Orthorhombic RuCu3Al8 from first principles

The starting structure is that of Al2Cu (I4/mcm), with 1/4 of the Cu replaced by Ru in one ordered arrangement.

How was it computed?
LDA: plane-wave DFT (VASP), gave the structure
PET-MAD-S 1.6: machine-learned potential, relaxed for itself

Computing times, on virtual CPUs of a shared server
Method | k-points | One run
LDA (VASP) | 7×7×4 | 2.9 min on 4 CPUs
PET-MAD-S 1.6 | n/a | under 1 s on 1 CPU
One run is the wall time to compute the 12-atom cell from scratch, at fixed geometry with those k-points, plus any analysis of its bands, orbitals and charges, which differs between methods.

The density of states is a broadened average over interpolated bands, and can be 20% or more from the value at the Fermi level itself.

What does the calculation predict?
Property | LDA | PET-MAD-S 1.6
Formation energy (eV/atom) | −0.252 | −0.238
Volume per atom (Å³) | 14.45 | 14.86
Bulk modulus (GPa) | n/a | 112
Density of states within 0.4 eV of E_F (states/eV per atom) | 0.40 | n/a

It has no band gap in LDA.

What is known of its stability?
At 0 K, PET-MAD-S 1.6 finds no imaginary vibration in a supercell of 48 atoms.

Where are the atoms?
Orthorhombic, C222 (No. 21), with a = 4.876 Å, b = 8.389 Å, c = 8.477 Å
Al 8l (0.258, 0.087, 0.248), 4k (1/4, 1/4, 0.589), 4k (1/4, 3/4, 0.089)
Cu 2a (0, 0, 0), 2d (0, 0, 1/2), 2c (0, 1/2, 1/2)
Ru 2b (0, 1/2, 0)